Relaxed structures: Cd4HgTe5

In Cd4HgTe5, every Te atom was replaced by S or Se. Each began in the structure of Cd4HgTe5, and the atoms and the lattice relaxed within its symmetry.

Cd4HgTe5 (I-4), relaxed in r2SCAN:
{"group": "I-4", "cell": {"a": 10.373, "c": 6.56}, "sites": [["Cd", "8g", 0.1, 0.2, 0.2503], ["Hg", "2d", 0, 0.5, 0.75], ["Te", "2b", 0, 0, 0.5], ["Te", "8g", 0.1003, 0.7005, 0.0006]]}

Cd4HgS5 (I-4), relaxed in r2SCAN:
{"group": "I-4", "cell": {"a": 9.309, "c": 5.888}, "sites": [["Cd", "8g", 0.0999, 0.1997, 0.2507], ["Hg", "2d", 0, 0.5, 0.75], ["S", "2b", 0, 0, 0.5], ["S", "8g", 0.1008, 0.7016, 0.0021]]}

Cd4HgSe5 (I-4), relaxed in r2SCAN:
{"group": "I-4", "cell": {"a": 9.714, "c": 6.144}, "sites": [["Cd", "8g", 0.0999, 0.1997, 0.2506], ["Hg", "2d", 0, 0.5, 0.75], ["Se", "2b", 0, 0, 0.5], ["Se", "8g", 0.1007, 0.7014, 0.0018]]}
